Monoclinic NiSnP2O8 from first principles

NiSnP2O8 was derived from NiSnV2O8 (C2/m; itself made from CrVO4 by substitution) by replacing V by P.

The geometry is from PBE (VASP, 520 eV cutoff) under symmetry constraints. Values from the machine-learned potential PET-OMat-S follow a separate relaxation.

Computing times, on virtual CPUs of a shared server
Method | k-points | One run
PBE (VASP) | 6×6×5 | 3.9 min on 4 CPUs
PET-OMat-S | n/a | under 1 s on 1 CPU
One run is the wall time to compute the 12-atom cell from scratch, at fixed geometry with those k-points, plus any analysis of its bands, orbitals and charges, which differs between methods.

The formation energy's elemental references include orthorhombic P. The spins were started parallel, and another order may lie lower.

Band gap (eV): PBE gives 0.84
Formation energy (eV/atom): PBE gives −1.807
Spin moment per atom (μB): PBE gives 0.17
Volume per atom (Å³): PBE gives 11.62, PET-OMat-S gives 11.68
Bulk modulus (GPa): PET-OMat-S gives 84

In PBE the valence edge is mainly Ni d and O p; the conduction edge is mainly Ni d. Local-orbital LDA in the program SIESTA disagrees on the volume per atom, giving 10.63 Å³.

At 0 K, PET-OMat-S finds no imaginary vibration in a supercell of 48 atoms.

The crystal is monoclinic (C2/m). Its primitive cell in extended XYZ format, in Å:
12
Lattice="4.0118 -2.656 -0.0574 4.0118 2.656 -0.0574 -0.0778 0 6.5464" pbc="T T T"
O 3.703 1.28 1.628
O 4.243 -1.28 4.804
O 4.243 1.28 4.804
O 3.703 -1.28 1.628
O 1.966 0 2.918
O 6.007 0 6.101
O 5.98 0 3.514
O 1.938 0 0.331
P 5.189 0 4.847
P 2.757 0 1.585
Ni 0 0 0
Sn -0.039 0 3.273

Ni has 6 O at 1.97 to 2.20 Å; Sn has 6 O at 2.04 to 2.12 Å; P has 4 O at 1.50 to 1.59 Å.